Magnetic moments of Li14Fe2O9 (P1)

The starting structure is that of Na14Cd2O9 (P-3), with Cd replaced by Fe, and Na replaced by Li.

Method
VASP relaxed the atoms and the lattice in PBE+U, with PBE PAW potentials (Li_sv, O, Fe_pv), a 520 eV cutoff, Gaussian smearing of 0.05 eV, U = 5.3 eV on Fe d and 5×5×3 k-points along the computed cell's own vectors. r2SCAN was run once at that geometry, with no U, from the same starting spins. The spins are collinear and spin–orbit coupling is left out, so no moment has an orbital part. An atom's moment is the part within a sphere round it, so the atoms' moments needn't add up to the cell's. In a test, such moments on V to Ni lay typically 0.2 to 0.4 μB from measured ordered moments. In a test, a search of spin orders like the one below ended with antiparallel spins for three in four known antiferromagnets, and with parallel ones for seven in eight ferromagnets.

Computing times, on virtual CPUs of a shared Intel Xeon server
Method | k-points | Work | Runs | Total CPU time
PBE+U (VASP) | 5×5×3 | 1 cell of 25 atoms, relaxed | 13 | 8.5 h
r2SCAN (VASP) | 5×5×3 | 1 cell of 25 atoms, fixed geometry | 1 | 1.8 h
A total includes any relaxation, mostly from another method's geometry, and further runs for band edges, spin states, other properties or references, whose cells and meshes can differ.

The PBE+U formation energy is against the pure elements, each relaxed by the same method but with no U on Fe. It includes the fitted corrections of Wang et al. (2021) that the Materials Project uses: −0.687 eV for each O and −2.256 eV for each Fe. In a test on known compounds, such values lay typically 0.05 eV per atom from measured enthalpies, and over 0.18 in one case of ten. It doesn't show whether the crystal is stable against other compounds.

Results
Net spin moment of the 25-atom cell: PBE+U gives 8.00 μB, r2SCAN gives 8.00 μB
Formation energy: PBE+U gives −1.966 eV/atom
Volume: PBE+U gives 9.51 Å³ per atom

In PBE+U the state given has parallel spins, and a gap at the computed k-points. Its spins started with sizes of 5 μB on Fe. The crystal was first relaxed from a start with parallel spins, and one other pattern of signs was then tried at that geometry. The first state was taken further. The other had antiparallel spins that cancel, and lay 15 meV per atom of Fe above it. An order that wasn't tried may lie lower. While the symmetry was kept, the lowest of these states had partly filled d levels and no gap. So it was relaxed again with no symmetry, which lets the d orbitals fill otherwise. That lowered it by 77 meV per atom, and gave the structure and values here. The orders weren't compared again. Any distortions of under 0.02 Å were then averaged out. The crystal started in the space group P-3 and ended in P1. That change may belong to this one state at 0 K, and need not be seen in a sample.

Structure
The crystal is triclinic (P1). Its 25-atom cell in extended XYZ format, in Å:
25
Lattice="5.8364 0.0092 -0.0129 -2.9102 5.045 0.0264 -0.0178 0.0319 8.0688" pbc="T T T"
Li 0.649 1.826 7.254
Li 4.659 1.515 0.786
Li 1.013 4.82 7.317
Li 3.823 0.306 3.321
Li -1.654 3.57 7.336
Li 2.913 5.038 2.127
Li 2.914 5.039 5.959
Li 2.217 3.252 0.733
Li -0.78 1.87 4.746
Li 1.201 1.609 3.32
Li 3.617 3.15 3.355
Li -0.938 4.743 4.728
Li 1.633 3.474 4.735
Li 1.91 0.395 0.784
O -1.067 4.944 2.776
O 1.871 3.491 2.747
O -0.861 1.694 2.766
O 3.932 0.127 5.292
O 1.019 1.559 5.296
O 3.759 3.387 5.335
O 0.019 0.049 8.062
O 2.98 1.746 8.012
O 0.103 3.357 0.056
Fe 2.876 1.695 6.047
Fe -0.037 3.409 2.013

Spin moments in μB, in the same order of atoms:
PBE+U: 0.00 0.00 0.00 0.00 0.00 0.00 0.00 0.00 0.00 0.00 0.00 0.00 0.00 0.00 0.05 0.04 0.04 0.04 0.05 0.04 0.00 0.05 0.05 3.63 3.63
r2SCAN: 0.00 0.00 0.00 0.00 0.00 0.00 0.00 0.00 0.00 0.00 0.00 0.00 0.00 0.00 0.09 0.08 0.08 0.08 0.09 0.08 0.00 0.10 0.10 3.44 3.45